Relaxed structures from a DFT study of interstitial W in AlSb (F-43m)

They can include metastable forms and reference structures, such as a clean host or a free molecule. Learned potentials proposed many of the starting structures, and made any amorphous part.

A periodic cell (Al27Sb27W, charge +4), relaxed in r2SCAN+rVV10:
55
Lattice="9.2372 0 -9.2372 0 9.2372 -9.2372 9.2372 9.2372 0" pbc="T T T"
Al 12.293 12.274 -18.449
Sb 10.756 10.747 -16.951
Sb 13.888 13.795 -16.871
Sb 16.951 16.932 -16.916
Al 6.219 9.249 -15.397
Al 12.287 9.259 -15.41
Al 9.24 12.27 -15.421
Al 12.339 15.458 -15.352
Sb 13.857 10.841 -13.851
W 13.85 13.774 -13.853
Sb 16.979 13.831 -13.868
Sb 10.805 7.688 -13.832
Sb 7.705 10.795 -13.822
Sb 10.789 13.831 -13.85
Sb 13.848 16.993 -13.833
Al 15.387 15.41 -12.37
Al 9.206 9.202 -12.349
Al 15.435 9.263 -12.286
Al 9.242 15.427 -12.284
Al 12.206 12.281 -12.229
Sb 10.812 4.606 -10.775
Sb 13.893 7.674 -10.773
Sb 4.624 10.793 -10.792
Sb 7.709 13.835 -10.771
Sb 13.853 13.798 -10.799
Sb 10.771 16.932 -10.759
Sb 7.699 7.649 -10.748
Sb 10.736 10.647 -10.699
Sb 16.967 10.754 -10.749
Al 6.084 9.205 -9.271
Al 12.305 15.411 -9.255
Al 6.205 3.031 -9.226
Al 9.24 6.091 -9.235
Al 12.421 9.213 -9.192
Al 9.259 12.36 -9.222
Al 6.207 15.399 -9.197
Al 9.234 18.441 -9.225
Sb 7.754 10.65 -7.767
Sb 7.686 4.607 -7.674
Sb 4.609 7.681 -7.676
Sb 10.773 7.667 -7.733
Sb 13.873 10.784 -7.653
Sb 10.815 13.838 -7.688
Al 0.039 6.191 -6.188
Al 6.317 12.273 -6.194
Al 3.114 3.1 -6.133
Al 6.159 6.166 -6.148
Al 9.289 9.214 -6.1
Sb 4.633 4.636 -4.607
Sb 7.693 7.693 -4.62
Sb 10.79 10.801 -4.627
Al 6.152 3.103 -3.075
Al 3.102 6.162 -3.063
Al 3.022 0.024 -3.032
Al 0.021 3.038 -3.032

A periodic cell (Al27Sb27W, charge +4, net moment 2 μB), relaxed in r2SCAN+rVV10:
55
Lattice="9.2372 0 -9.2372 0 9.2372 -9.2372 9.2372 9.2372 0" pbc="T T T"
Sb 10.757 10.756 -16.953
Sb 13.858 13.837 -16.915
Sb 16.95 16.936 -16.939
Al 12.282 9.245 -15.432
Sb 13.856 10.807 -13.857
Sb 10.794 13.843 -13.856
W 13.854 13.796 -13.859
Sb 16.917 13.844 -13.855
Sb 13.85 16.938 -13.862
Sb 10.787 7.693 -13.849
Sb 7.69 10.784 -13.846
Al 9.225 9.24 -12.356
Al 6.199 6.235 -12.273
Al 15.431 9.244 -12.281
Al 12.226 12.265 -12.23
Sb 10.788 4.619 -10.787
Sb 13.855 7.686 -10.783
Sb 4.624 10.783 -10.79
Sb 16.952 10.759 -10.762
Sb 7.691 13.846 -10.785
Sb 13.855 13.837 -10.798
Sb 10.766 16.935 -10.767
Sb 7.734 7.719 -10.735
Sb 10.731 10.709 -10.728
Al 6.195 3.042 -9.228
Al 9.236 6.117 -9.238
Al 3.047 6.19 -9.234
Al 6.11 9.24 -9.249
Al 12.364 9.239 -9.225
Al 9.239 12.367 -9.238
Al 9.236 18.461 -9.239
Sb 7.686 4.618 -7.688
Sb 4.621 7.687 -7.691
Sb 10.74 7.715 -7.741
Sb 7.743 10.709 -7.749
Sb 13.849 10.783 -7.685
Sb 10.786 13.844 -7.69
Al 6.197 0.013 -6.192
Al 9.228 3.045 -6.195
Al 0.013 6.193 -6.188
Al 6.153 6.169 -6.153
Al 12.272 6.231 -6.205
Al 6.254 12.265 -6.241
Al 3.093 3.1 -6.146
Al 9.252 9.241 -6.121
Sb 4.62 4.627 -4.617
Sb 7.69 7.694 -4.628
Sb 10.785 10.784 -4.629
Al 6.148 3.1 -3.089
Al 3.086 6.169 -3.084
Al 3.039 0.013 -3.045
Al 0.01 3.045 -3.044
Al 9.228 6.197 -3.048
Al 3.042 3.043 -0.009
Al 6.195 6.193 -0.001

A periodic cell (Al27Sb27W, charge +2, net moment 2 μB), relaxed in r2SCAN+rVV10:
55
Lattice="9.2372 0 -9.2372 0 9.2372 -9.2372 9.2372 9.2372 0" pbc="T T T"
Al 15.423 15.421 -18.464
Sb 10.764 10.77 -16.948
Sb 13.873 13.833 -16.894
Sb 16.941 16.953 -16.934
Al 12.292 9.248 -15.419
Al 9.24 12.292 -15.417
Sb 10.788 7.694 -13.855
Sb 13.855 10.825 -13.857
Sb 16.94 13.838 -13.876
W 13.852 13.856 -13.86
Sb 13.847 16.999 -13.861
Sb 7.7 10.795 -13.842
Sb 10.813 13.836 -13.842
Al 9.213 9.207 -12.348
Al 15.422 9.249 -12.293
Al 9.246 15.421 -12.29
Al 15.376 15.426 -12.343
Al 12.254 12.254 -12.23
Sb 10.789 4.622 -10.783
Sb 7.691 7.673 -10.779
Sb 13.862 7.693 -10.783
Sb 4.631 10.795 -10.776
Sb 16.948 10.773 -10.764
Sb 13.832 13.834 -10.783
Sb 7.704 13.854 -10.772
Sb 10.773 16.954 -10.771
Sb 10.732 10.705 -10.745
Al 9.226 6.117 -9.25
Al 6.124 9.209 -9.26
Al 6.183 3.052 -9.232
Al 3.051 6.187 -9.236
Al 12.349 9.219 -9.226
Al 3.059 12.292 -9.233
Al 9.237 12.324 -9.238
Al 9.235 18.469 -9.237
Sb 7.691 4.622 -7.688
Sb 4.617 7.694 -7.687
Sb 10.75 7.689 -7.729
Sb 7.728 10.707 -7.743
Sb 13.842 10.791 -7.698
Sb 10.777 13.845 -7.706
Al 6.191 0.035 -6.189
Al 3.086 3.095 -6.152
Al 0.009 6.186 -6.19
Al 6.154 6.156 -6.152
Al 12.311 6.241 -6.16
Al 6.256 12.257 -6.21
Al 9.249 9.216 -6.13
Sb 4.619 4.63 -4.619
Sb 7.691 7.691 -4.616
Sb 10.775 10.79 -4.636
Al 0.009 3.05 -3.054
Al 6.155 3.098 -3.082
Al 3.087 6.157 -3.082
Al 3.043 0.036 -3.047

A periodic cell (Al27Sb27W), relaxed in r2SCAN+rVV10 with forces of up to 0.14 eV/Å left:
55
Lattice="9.2372 0 -9.2372 0 9.2372 -9.2372 9.2372 9.2372 0" pbc="T T T"
Al 12.321 12.309 -18.459
Sb 10.777 10.781 -16.933
Sb 13.88 13.865 -16.923
Sb 16.945 16.954 -16.941
Al 12.31 9.25 -15.399
Al 9.255 12.313 -15.39
Al 12.331 15.387 -15.386
Al 15.401 18.466 -15.405
Sb 10.778 7.689 -13.866
Sb 7.698 10.777 -13.859
Sb 13.867 10.783 -13.853
W 13.855 13.869 -13.853
Sb 16.917 13.865 -13.874
Sb 13.851 16.94 -13.86
Sb 10.792 13.873 -13.835
Al 9.232 9.222 -12.329
Al 15.408 9.248 -12.3
Al 6.159 12.315 -12.317
Al 12.312 12.302 -12.308
Al 18.456 12.309 -12.321
Al 9.252 15.408 -12.298
Al 15.37 15.385 -12.337
Sb 10.779 4.607 -10.781
Sb 7.682 7.678 -10.795
Sb 13.868 7.69 -10.776
Sb 4.617 10.777 -10.779
Sb 10.776 10.761 -10.782
Sb 16.94 10.781 -10.769
Sb 7.702 13.859 -10.777
Sb 13.838 13.868 -10.783
Sb 10.769 16.955 -10.767
Al 9.241 0.011 -9.233
Al 9.234 6.146 -9.241
Al 6.148 9.223 -9.244
Al 12.326 9.224 -9.236
Al 9.242 12.318 -9.243
Al 15.392 12.31 -9.25
Al 6.183 15.403 -9.222
Al 12.296 15.405 -9.248
Sb 7.694 4.611 -7.693
Sb 4.609 7.696 -7.694
Sb 10.785 7.68 -7.691
Sb 7.702 10.76 -7.707
Sb 13.855 10.777 -7.699
Sb 10.774 13.857 -7.7
Al 3.079 3.078 -6.157
Al 6.158 6.157 -6.156
Al 9.241 9.224 -6.152
Al 6.171 12.294 -6.17
Al 9.221 15.399 -6.177
Sb 4.619 4.618 -4.619
Sb 7.696 7.697 -4.609
Sb 10.773 10.778 -4.62
Al 3.081 6.154 -3.078
Al 12.305 9.23 -3.074

A periodic cell (Al27Sb27W, charge -2), relaxed in r2SCAN+rVV10 with forces of up to 0.15 eV/Å left:
55
Lattice="9.2372 0 -9.2372 0 9.2372 -9.2372 9.2372 9.2372 0" pbc="T T T"
Al 12.335 12.323 -18.443
Sb 10.805 10.765 -16.908
Sb 13.904 13.869 -16.943
Sb 16.937 16.966 -16.937
Al 9.286 12.33 -15.373
Al 15.338 12.279 -15.372
Al 12.368 15.383 -15.364
Al 18.451 15.395 -15.406
Sb 10.746 7.693 -13.851
Sb 7.714 10.794 -13.865
W 13.856 13.874 -13.859
Sb 16.91 13.855 -13.911
Sb 13.85 16.999 -13.863
Sb 13.863 10.718 -13.846
Sb 10.803 13.865 -13.799
Al 15.335 15.379 -12.361
Al 12.304 6.163 -12.303
Al 9.217 9.23 -12.303
Al 12.377 12.28 -12.343
Al 18.427 12.323 -12.337
Al 9.261 15.4 -12.304
Sb 10.761 4.591 -10.77
Sb 7.668 7.653 -10.819
Sb 4.617 10.787 -10.763
Sb 10.767 10.772 -10.777
Sb 16.911 10.762 -10.796
Sb 7.714 13.861 -10.774
Sb 13.811 13.863 -10.766
Sb 10.777 16.969 -10.772
Sb 13.844 7.701 -10.747
Al 6.182 9.23 -9.26
Al 15.378 12.322 -9.266
Al 9.241 0.027 -9.233
Al 9.235 6.146 -9.241
Al 12.291 9.235 -9.218
Al 9.241 12.278 -9.237
Al 6.179 15.403 -9.234
Al 12.3 15.404 -9.241
Sb 7.712 4.594 -7.704
Sb 4.63 7.706 -7.725
Sb 10.796 7.662 -7.67
Sb 7.708 10.771 -7.703
Sb 13.857 10.789 -7.711
Sb 10.764 13.862 -7.701
Al 6.153 0.029 -6.157
Al 3.081 3.082 -6.157
Al 6.17 6.165 -6.17
Al 9.258 9.233 -6.177
Al 3.102 9.189 -6.135
Sb 4.619 4.64 -4.618
Sb 7.732 7.693 -4.626
Sb 10.761 10.795 -4.613
Al 3.081 0.029 -3.085
Al 6.159 3.081 -3.08
Al 6.146 9.182 -3.093

A periodic cell (Al27Sb27W, charge -2, net moment 2 μB), relaxed in r2SCAN+rVV10 with forces of up to 0.14 eV/Å left:
55
Lattice="9.2372 0 -9.2372 0 9.2372 -9.2372 9.2372 9.2372 0" pbc="T T T"
Sb 10.809 10.773 -16.92
Sb 13.88 13.876 -16.948
Sb 16.934 16.958 -16.948
Al 9.287 12.32 -15.379
Al 15.369 12.309 -15.405
Al 12.34 15.366 -15.393
Al 18.452 15.4 -15.409
Sb 10.758 7.703 -13.86
Sb 7.705 10.78 -13.867
W 13.857 13.883 -13.855
Sb 16.916 13.862 -13.892
Sb 13.854 16.937 -13.86
Sb 13.865 10.795 -13.848
Sb 10.801 13.871 -13.812
Al 12.297 6.153 -12.31
Al 9.227 9.232 -12.31
Al 6.167 12.312 -12.319
Al 12.345 12.308 -12.305
Al 18.428 12.308 -12.333
Al 9.261 15.407 -12.301
Al 15.365 15.365 -12.329
Al 12.326 18.469 -12.329
Sb 10.758 4.599 -10.778
Sb 7.674 7.683 -10.807
Sb 13.842 7.704 -10.769
Sb 4.625 10.772 -10.782
Sb 10.784 10.773 -10.787
Sb 16.91 10.765 -10.787
Sb 7.716 13.858 -10.775
Sb 13.841 13.869 -10.76
Sb 10.782 16.96 -10.761
Al 9.241 0.028 -9.233
Al 3.073 6.16 -9.232
Al 9.231 6.155 -9.242
Al 6.173 9.227 -9.248
Al 12.298 9.226 -9.229
Al 3.096 12.319 -9.228
Al 9.237 12.28 -9.238
Al 15.38 12.307 -9.247
Sb 7.712 4.598 -7.698
Sb 4.63 7.705 -7.704
Sb 10.789 7.683 -7.679
Sb 7.688 10.775 -7.69
Sb 13.846 10.771 -7.692
Sb 10.761 13.855 -7.7
Al 6.177 6.153 -6.164
Al 9.243 9.231 -6.172
Al 15.384 9.232 -6.151
Al 12.309 12.31 -6.155
Al 3.108 9.227 -6.128
Sb 4.618 4.629 -4.618
Sb 7.718 7.703 -4.618
Sb 10.769 10.777 -4.614
Al 6.136 9.218 -3.102
Al 6.167 6.163 -0.007

A periodic cell (Al27Sb27W, charge -1, net moment 1 μB), relaxed in r2SCAN+rVV10 with forces of up to 0.13 eV/Å left:
55
Lattice="9.2372 0 -9.2372 0 9.2372 -9.2372 9.2372 9.2372 0" pbc="T T T"
Al 12.331 12.32 -18.45
Sb 10.791 10.78 -16.92
Sb 13.894 13.869 -16.928
Sb 16.944 16.962 -16.94
Al 9.269 12.325 -15.377
Al 12.351 15.388 -15.372
Al 18.456 15.396 -15.411
Sb 10.764 7.692 -13.861
Sb 7.706 10.784 -13.86
Sb 13.865 10.756 -13.851
W 13.856 13.872 -13.855
Sb 16.914 13.859 -13.892
Sb 13.852 16.969 -13.859
Sb 10.8 13.871 -13.817
Al 12.312 6.16 -12.311
Al 9.225 9.222 -12.316
Al 6.161 12.315 -12.314
Al 12.339 12.283 -12.327
Al 18.445 12.319 -12.332
Al 9.257 15.403 -12.299
Al 15.353 15.382 -12.349
Sb 10.772 4.602 -10.776
Sb 7.672 7.665 -10.806
Sb 13.859 7.696 -10.764
Sb 4.616 10.78 -10.771
Sb 10.768 10.764 -10.776
Sb 16.929 10.776 -10.782
Sb 7.708 13.86 -10.772
Sb 13.822 13.863 -10.782
Sb 10.771 16.963 -10.768
Al 15.382 12.318 -9.26
Al 9.242 0.024 -9.231
Al 9.234 6.148 -9.241
Al 6.163 9.224 -9.25
Al 12.309 9.226 -9.229
Al 9.24 12.294 -9.24
Al 6.18 15.404 -9.225
Al 12.298 15.402 -9.249
Sb 7.702 4.604 -7.698
Sb 4.616 7.698 -7.709
Sb 10.792 7.671 -7.68
Sb 7.708 10.764 -7.709
Sb 13.855 10.781 -7.707
Sb 10.768 13.859 -7.704
Al 6.159 0.01 -6.162
Al 6.163 6.161 -6.161
Al 9.247 9.225 -6.165
Al 6.138 12.28 -6.152
Al 12.314 12.316 -6.161
Al 3.088 9.225 -6.148
Sb 4.618 4.624 -4.619
Sb 7.713 7.695 -4.614
Sb 10.766 10.784 -4.619
Al 3.074 0.01 -3.08
Al 6.158 9.223 -3.079

A periodic cell (Al27Sb27W, charge +1, net moment 1 μB), relaxed in r2SCAN+rVV10 with forces of up to 0.12 eV/Å left:
55
Lattice="9.2372 0 -9.2372 0 9.2372 -9.2372 9.2372 9.2372 0" pbc="T T T"
Al 12.308 12.313 -18.467
Sb 10.772 10.789 -16.939
Sb 13.902 13.846 -16.923
Sb 16.946 16.964 -16.941
Al 12.312 9.278 -15.398
Al 9.241 12.309 -15.404
Al 12.337 15.385 -15.368
Sb 10.79 7.697 -13.869
Sb 7.694 10.789 -13.852
Sb 13.859 10.884 -13.856
Sb 16.933 13.847 -13.89
W 13.856 13.854 -13.856
Sb 13.854 16.961 -13.857
Sb 10.779 13.85 -13.818
Al 9.209 9.199 -12.35
Al 15.404 9.279 -12.311
Al 9.242 15.418 -12.28
Al 15.367 15.379 -12.346
Al 12.229 12.31 -12.235
Sb 10.785 4.621 -10.786
Sb 7.678 7.656 -10.795
Sb 13.875 7.697 -10.789
Sb 10.749 10.686 -10.751
Sb 4.619 10.79 -10.781
Sb 16.942 10.788 -10.77
Sb 13.817 13.846 -10.781
Sb 7.708 13.85 -10.768
Sb 10.768 16.964 -10.768
Al 6.122 9.2 -9.266
Al 9.238 0.018 -9.235
Al 9.234 6.137 -9.241
Al 12.35 9.2 -9.213
Al 9.24 12.301 -9.239
Al 15.404 12.309 -9.241
Al 6.198 15.416 -9.228
Al 12.279 15.415 -9.243
Sb 7.689 4.621 -7.69
Sb 4.603 7.697 -7.685
Sb 10.793 7.654 -7.689
Sb 7.729 10.684 -7.732
Sb 13.851 10.787 -7.696
Sb 10.768 13.848 -7.707
Al 6.175 0.01 -6.175
Al 3.081 3.089 -6.157
Al 6.153 6.16 -6.153
Al 6.253 12.304 -6.24
Al 9.233 15.414 -6.192
Al 9.265 9.197 -6.129
Sb 4.619 4.623 -4.619
Sb 7.685 7.699 -4.606
Sb 10.777 10.787 -4.627
Al 3.059 0.01 -3.063
Al 6.158 3.09 -3.079
Al 3.086 6.161 -3.083
Al 9.235 12.306 -3.071

A periodic cell (Al27Sb27W, charge +3, net moment 3 μB), relaxed in r2SCAN+rVV10:
55
Lattice="9.2372 0 -9.2372 0 9.2372 -9.2372 9.2372 9.2372 0" pbc="T T T"
Sb 10.771 10.752 -16.939
Sb 13.869 13.833 -16.904
Sb 16.954 16.933 -16.928
Al 6.207 9.244 -15.417
Al 9.236 12.268 -15.422
Sb 10.793 7.681 -13.836
Sb 7.703 10.779 -13.831
Sb 13.865 10.783 -13.847
Sb 10.808 13.837 -13.844
W 13.865 13.824 -13.848
Sb 16.927 13.836 -13.848
Sb 13.867 16.921 -13.847
Al 3.056 9.242 -12.272
Al 9.244 9.225 -12.344
Al 9.241 15.418 -12.271
Al 6.225 6.219 -12.249
Al 12.256 12.24 -12.236
Sb 10.796 4.617 -10.776
Sb 13.862 7.676 -10.773
Sb 4.642 10.778 -10.775
Sb 16.96 10.751 -10.754
Sb 7.705 13.837 -10.77
Sb 13.863 13.832 -10.787
Sb 10.783 16.933 -10.76
Sb 7.752 7.722 -10.719
Sb 10.749 10.716 -10.723
Al 6.207 3.028 -9.215
Al 9.248 6.097 -9.226
Al 3.055 6.177 -9.222
Al 6.125 9.224 -9.23
Al 12.374 9.223 -9.222
Al 3.052 12.265 -9.238
Al 9.25 12.34 -9.226
Al 6.206 15.416 -9.231
Al 9.248 18.45 -9.228
Sb 7.698 4.617 -7.678
Sb 4.632 7.679 -7.684
Sb 10.745 7.722 -7.733
Sb 7.749 10.716 -7.73
Sb 13.856 10.778 -7.677
Sb 10.792 13.838 -7.683
Al 0.02 6.18 -6.181
Al 12.273 6.222 -6.204
Al 3.05 9.216 -6.187
Al 6.244 12.241 -6.214
Al 3.101 3.086 -6.137
Al 6.157 6.141 -6.142
Al 9.253 9.223 -6.107
Sb 4.632 4.616 -4.606
Sb 7.702 7.677 -4.618
Sb 10.796 10.778 -4.622
Al 6.161 3.084 -3.077
Al 3.099 6.141 -3.077
Al 0.023 3.029 -3.032
Al 6.208 9.214 -3.031

A periodic cell (Al27Sb27W, charge -2), relaxed in r2SCAN+rVV10:
55
Lattice="9.2372 0 -9.2372 0 9.2372 -9.2372 9.2372 9.2372 0" pbc="T T T"
Al 9.281 9.177 -18.362
Al 15.437 15.45 -18.375
Sb 10.79 10.84 -16.928
Sb 13.924 13.835 -16.878
Sb 16.968 16.98 -16.816
Al 12.219 9.169 -15.42
Al 12.436 15.457 -15.361
Al 18.034 15.21 -14.953
Sb 10.666 7.714 -13.885
W 7.711 7.981 -13.859
Sb 7.716 10.973 -13.86
Sb 10.838 13.929 -13.856
Sb 13.753 10.654 -13.849
Sb 16.963 13.083 -13.84
Sb 14 16.98 -13.827
Al 15.866 15.214 -12.756
Al 12.226 6.197 -12.345
Al 3.208 9.181 -12.288
Al 9.254 9.377 -12.325
Al 12.392 12.382 -12.307
Al 9.277 15.435 -12.294
Sb 7.697 7.726 -10.895
Sb 14.014 14.006 -10.927
Sb 10.758 4.574 -10.813
Sb 4.641 10.844 -10.777
Sb 10.803 10.873 -10.769
Sb 13.831 7.659 -10.749
Sb 16.937 10.649 -10.659
Sb 7.712 13.93 -10.736
Sb 10.83 16.958 -10.74
Al 6.161 3.144 -9.305
Al 9.23 6.198 -9.342
Al 6.147 9.171 -9.349
Al 12.346 3.124 -9.221
Al 12.325 9.278 -9.245
Al 9.257 12.378 -9.184
Al 12.326 15.313 -9.243
Sb 7.716 10.66 -7.813
Sb 7.707 4.688 -7.747
Sb 4.591 7.713 -7.741
Sb 10.824 7.662 -7.735
Sb 13.842 10.881 -7.726
Sb 10.637 14.002 -7.561
Al 6.058 12.008 -6.267
Al 6.166 0.158 -6.165
Al 9.269 3.192 -6.178
Al 6.147 6.195 -6.185
Al 9.274 9.204 -6.187
Al 12.26 12.382 -6.173
Sb 4.585 4.686 -4.627
Sb 7.713 7.702 -4.622
Sb 10.909 10.65 -4.63
Al 6.157 3.188 -3.069
Al 6.146 9.2 -3.057
Al 9.382 11.986 -2.95

A periodic cell (Al27Sb27W, charge -2, net moment 2 μB), relaxed in r2SCAN+rVV10:
55
Lattice="9.2372 0 -9.2372 0 9.2372 -9.2372 9.2372 9.2372 0" pbc="T T T"
Al 9.29 9.182 -18.362
Al 12.354 12.351 -18.446
Al 15.439 15.451 -18.356
Sb 10.791 10.841 -16.914
Sb 13.936 13.825 -16.869
Sb 16.972 16.99 -16.757
Al 12.448 15.445 -15.359
Al 18.039 15.119 -14.934
Sb 10.651 7.687 -13.898
W 7.681 7.947 -13.911
Sb 7.698 10.987 -13.863
Sb 13.744 10.653 -13.833
Sb 16.965 13.018 -13.813
Sb 10.845 13.936 -13.84
Sb 14.027 16.999 -13.846
Al 15.881 15.158 -12.766
Al 12.218 6.185 -12.334
Al 3.211 9.197 -12.291
Al 15.378 9.2 -12.291
Al 9.235 9.368 -12.335
Al 12.407 12.391 -12.293
Al 9.286 15.455 -12.285
Sb 14.028 14.061 -10.97
Sb 7.7 7.699 -10.905
Sb 10.761 4.554 -10.806
Sb 4.652 10.843 -10.77
Sb 10.8 10.883 -10.776
Sb 13.834 7.658 -10.748
Sb 7.726 13.944 -10.723
Sb 10.851 16.964 -10.73
Sb 16.923 10.642 -10.643
Al 9.246 6.183 -9.335
Al 6.155 9.167 -9.344
Al 12.308 9.271 -9.262
Al 15.388 12.419 -9.344
Al 9.273 12.388 -9.172
Al 12.337 15.268 -9.246
Sb 7.738 10.654 -7.824
Sb 13.796 10.934 -7.781
Sb 7.698 4.689 -7.747
Sb 4.583 7.717 -7.75
Sb 10.831 7.659 -7.725
Sb 10.612 14.056 -7.558
Al 6.05 11.969 -6.28
Al 6.117 0.254 -6.186
Al 9.277 3.21 -6.176
Al 6.142 6.211 -6.19
Al 2.989 9.168 -6.177
Al 9.281 9.202 -6.188
Al 12.234 12.416 -6.188
Sb 4.581 4.693 -4.636
Sb 7.713 7.708 -4.62
Sb 10.922 10.654 -4.647
Al 6.147 3.214 -3.049
Al 9.406 11.936 -2.92

A periodic cell (Al64Sb64W, charge +2, net moment 2 μB), relaxed in r2SCAN+rVV10:
129
Lattice="-12.3163 0 12.3163 0 12.3163 12.3163 -12.3163 12.3163 0" pbc="T T T"
Al -0.014 0.022 0.015
Al -3.06 3.067 0.019
Al -6.132 6.132 0.004
Al -3.066 0.022 3.068
Al -6.152 3.091 3.08
Al -0.019 3.067 3.061
Al -9.234 6.171 3.085
Al -3.081 6.156 3.086
Al -12.312 9.246 3.079
Al -6.161 9.24 3.088
Al -9.247 12.32 3.083
Sb -4.623 4.629 4.624
Sb -7.698 7.707 4.623
Sb -10.772 10.777 4.621
Sb -13.856 13.865 4.627
Al -6.123 0.033 6.124
Al -15.394 9.272 6.137
Al -12.31 12.32 6.148
Al -9.235 3.098 6.158
Al -3.077 3.094 6.153
Al -12.306 6.169 6.16
Al -6.159 6.168 6.16
Al -9.231 9.246 6.163
Al -3.085 9.238 6.164
Al -6.159 12.317 6.163
Sb -7.697 4.632 7.696
Sb -10.769 7.706 7.696
Sb -4.622 7.706 7.699
Sb -13.848 10.778 7.7
Sb -7.691 10.783 7.702
Sb -16.933 13.874 7.703
Sb -10.765 13.861 7.697
Sb -13.853 16.952 7.703
Al -12.314 3.091 9.243
Al -6.16 3.099 9.235
Al -9.233 6.167 9.236
Al -3.084 6.172 9.236
Al -12.303 9.239 9.234
Al -6.155 9.244 9.239
Al -18.485 9.284 9.217
Al -15.402 12.312 9.221
Al -9.231 12.315 9.235
Al -3.078 12.318 9.245
Al -12.342 15.37 9.216
Al -9.275 0.035 9.271
Al -15.387 6.129 9.264
Al -9.301 18.413 9.318
Sb -10.771 4.63 10.772
Sb -13.85 7.704 10.769
Sb -7.694 7.706 10.773
Sb -16.935 10.762 10.777
Sb -10.769 10.781 10.777
Sb -4.618 10.782 10.777
Sb -13.87 13.843 10.777
Sb -20.01 13.874 10.776
Sb -7.693 13.863 10.767
Sb -16.933 16.948 10.779
Sb -10.823 16.877 10.819
Sb -13.849 20.023 10.768
Al -9.242 3.094 12.317
Al -12.308 6.155 12.315
Al -6.158 6.171 12.312
Al -15.392 9.219 12.317
Al -9.23 9.237 12.312
Al -21.571 9.274 12.312
Al -3.077 9.252 12.319
Al -18.489 12.316 12.307
Al -12.316 12.311 12.31
Al -6.149 12.318 12.317
Al -15.403 15.396 12.309
Al -9.217 15.373 12.339
Al -12.331 18.493 12.33
Sb -13.864 10.777 13.847
Sb -16.935 13.845 13.842
Sb -10.765 20.02 13.849
Sb -13.855 4.635 13.856
Sb -16.942 7.705 13.859
Sb -10.764 7.702 13.86
Sb -20.009 10.782 13.86
Sb -7.696 10.771 13.861
Sb -10.784 13.847 13.861
Sb -23.086 13.866 13.855
Sb -4.625 13.864 13.858
Sb -13.857 16.925 13.853
Sb -7.702 16.948 13.857
Sb -20.009 16.952 13.859
Sb -16.942 20.023 13.864
Sb -13.852 23.101 13.861
Al -12.334 9.22 15.377
Al -15.401 12.312 15.394
Al -9.222 12.321 15.393
Al -18.496 15.371 15.37
Al -12.311 15.399 15.4
Al -21.574 18.452 15.406
Al -15.379 18.493 15.381
Al -18.454 21.582 15.414
Sb -13.853 7.704 16.946
Sb -16.936 10.782 16.94
Sb -10.801 10.781 16.91
Sb -13.85 13.848 16.926
Sb -20.015 13.862 16.946
Sb -7.703 13.872 16.934
Sb -23.112 16.922 16.918
Sb -16.893 16.879 16.888
Sb -10.777 16.947 16.93
Sb -13.856 20.02 16.944
Sb -16.921 23.118 16.927
Sb -20.003 19.999 16.982
Al -18.388 18.415 18.418
Al -9.243 9.325 18.475
Al -12.319 12.322 18.488
Al -21.576 15.411 18.454
Al -15.373 15.374 18.494
Al -24.626 18.452 18.454
Sb -13.851 10.771 20.014
Sb -16.943 13.863 20.018
Sb -10.778 13.873 20.006
Sb -13.852 16.946 20.008
Sb -20.016 16.989 20.013
Sb -23.052 19.998 20.025
W -20.016 20.019 20.011
Sb -16.943 19.994 19.999
Sb -20.021 23.158 20.009
Al -18.451 15.415 21.576
Al -24.617 21.583 21.573
Sb -13.854 13.864 23.087
Sb -16.914 16.924 23.113
Sb -20.03 19.995 23.076
Sb -23.104 23.119 23.106
